Crystal record: Mg2AlSbN4 (Pmn21)

Mg2AlSbN4 was built from Mg2InSbN4 (Pmn21) by replacing In by Al.

How was it computed?
We optimised the atoms and lattice with plane-wave HSE06 in VASP, keeping the symmetry. For comparison we relaxed it with r2SCAN (VASP) and the machine-learned potential SevenNet-l3i5+D3(BJ).

Computing times, on virtual CPUs of a shared AMD EPYC server
Method | k-points | One run
HSE06 (VASP) | 3×3×3 | 5.5 min on 16 CPUs
r2SCAN (VASP) | 4×4×5 | 4.4 min on 2 CPUs
G0W0@PBEsol (VASP) | 2×3×3 | 23 min on 16 CPUs
evGW@r2SCAN (VASP) | 2×2×2 | 25 min on 16 CPUs
G0W0+BSE (VASP) | 4×5×5 | 21 min on 16 CPUs
SevenNet-l3i5+D3(BJ) | n/a | 1.4 s on 1 CPU
One run is the wall time to compute the 16-atom cell from scratch, at fixed geometry with those k-points, plus any analysis of its bands, orbitals and charges, which differs between methods. Semilocal runs correct the energies, forces and stresses of HSE06 (VASP) for a coarse k-mesh, and a single run's time leaves them out. The time of a method with +BSE in its name includes its semilocal bands and screening, but not the run whose gap it borrows.

Spin-orbit coupling is left out of the properties listed below, though the crystal holds Sb. The HSE06 k-mesh is coarse, which can put its gap about 0.05 eV off.

Where are the atoms?
data_Mg2AlSbN4
_symmetry_space_group_name_H-M 'Pmn21'
_symmetry_Int_Tables_number 31
_cell_length_a 6.483
_cell_length_b 5.838
_cell_length_c 5.276
_cell_angle_alpha 90
_cell_angle_beta 90
_cell_angle_gamma 90
loop_
_atom_site_label
_atom_site_fract_x
_atom_site_fract_y
_atom_site_fract_z
N1 0 0.6558 0.8599
N2 0 0.3586 0.3803
N3 0.2566 0.1791 0.8966
Mg1 0.2503 0.1661 0.4973
Al1 0 0.6627 0.5032
Sb1 0 0.3439 0.0036

Mg has 4 N at 2.06 to 2.11 Å; Al has 4 N at 1.88 to 1.91 Å; Sb has 4 N at 1.97 to 2.00 Å.

What does the calculation predict?
Property | HSE06 | r2SCAN | SevenNet-l3i5+D3(BJ)
Band gap (eV) | 3.14 | 2.25 | n/a
Formation energy (eV/atom) | −0.721 | −0.861 | −0.783
Volume per atom (Å³) | 12.48 | 12.52 | 12.55
Harmonic-mean electron mass (m_e) | n/a | 0.251 | n/a
Harmonic-mean hole mass (m_e) | n/a | 1.43 | n/a

In HSE06 the gap is nearly direct; the conduction edge is mainly N s and Sb s. evGW@r2SCAN tends to overestimate gaps. The self-consistent evGW@r2SCAN in the program VASP gives a band gap of 3.87 eV. Excitons were added by the Bethe-Salpeter equation (G0W0+BSE, in VASP), on r2SCAN bands moved rigidly to the gap of G0W0@PBEsol. The equation's k-mesh and limited bands can put its refractive index 5% off, or 10% near the absorption edge. Too narrow a borrowed gap puts the excitons too low by as much, and an index too high. In G0W0+BSE, the mean refractive index at 589 nm is 2.31.